Computed properties of Cs2N2F (C2/m)

Cs2N2F was modelled from K2N2F (C2/m) by replacing K by Cs.

VASP relaxed the cell in r2SCAN, with PBE PAW potentials (N, F, Cs_sv), a 520 eV cutoff, Gaussian smearing of 0.1 eV. A copy was also relaxed with PBEsol (VASP), the machine-learned potential PET-MAD-S 1.6 and MS1 (VASP).

Computing times, on virtual CPUs of a shared Intel Xeon server
Method | k-points | One run
r2SCAN (VASP) | 11×11×5 | 5.1 min on 6 CPUs
PBEsol (VASP) | 11×11×5 | 3.7 min on 2 CPUs
MS1 (VASP) | 11×11×5 | 2.7 min on 12 CPUs
r2SCAN+rVV10 (VASP) | 11×11×5 | 6.5 min on 16 CPUs
PET-MAD-S 1.6 | n/a | under 1 s on 1 CPU
One run is the wall time to compute the 5-atom cell from scratch, at fixed geometry with those k-points, plus any analysis of its bands, orbitals and charges, which differs between methods.

Optical values are for the mean permittivity over polarisations, from direct transitions, broadened by 0.1 eV or more, and lack excitons, local fields and phonons. They have a k-mesh of their own (20×20×8), which can leave them a few per cent off. Free electrons have Gaussian fillings of 0.2 eV here, and an assumed damping of 0.1 eV. In tests on transparent crystals, the index at 589 nm was typically 11% too high in PBEsol and 6% too high in r2SCAN. In tests on known metals, the reflectance of orange or red light was typically 5 points off, but up to 30 in coloured ones such as copper and gold. In tests on known crystals, the index and extinction at 193 nm were typically 0.1 off, and at times 0.6. MS1 is a meta-GGA “made simple”, with one fitted parameter. The density of states is a broadened average over interpolated bands, and can be 20% or more from the value at the Fermi level itself.

data_Cs2N2F
_symmetry_space_group_name_H-M 'C2/m'
_symmetry_Int_Tables_number 12
_cell_length_a 7.795
_cell_length_b 4.237
_cell_length_c 8.432
_cell_angle_alpha 90
_cell_angle_beta 111.91
_cell_angle_gamma 90
loop_
_atom_site_label
_atom_site_fract_x
_atom_site_fract_y
_atom_site_fract_z
N1 0.4539 0 0.5408
F1 0 0 0
Cs1 0.7488 0 0.2141

Property | r2SCAN | PBEsol | PET-MAD-S 1.6 | MS1
Formation energy (eV/atom) | −1.275 | −1.192 | −1.269 | −1.127
Volume per atom (Å³) | 25.84 | 24.97 | 25.64 | 27.02
Reflectance at 589 nm (%) | 4.6 | 5.7 | n/a | n/a
Refractive index at 589 nm | 1.54 | 1.63 | n/a | n/a
Extinction coefficient at 193 nm | 0.02 | 0.03 | n/a | n/a
Bulk modulus (GPa) | n/a | n/a | 18 | n/a
Density of states at E_F (states/eV per atom) | 0.49 | 0.48 | n/a | 0.53

It has no band gap in r2SCAN, and the states at the Fermi level are mainly N p. The hybrid HSE06 in the program VASP has no result, as it failed a test of convergence.

At 0 K, PET-MAD-S 1.6 finds no imaginary vibration in a supercell of 20 atoms.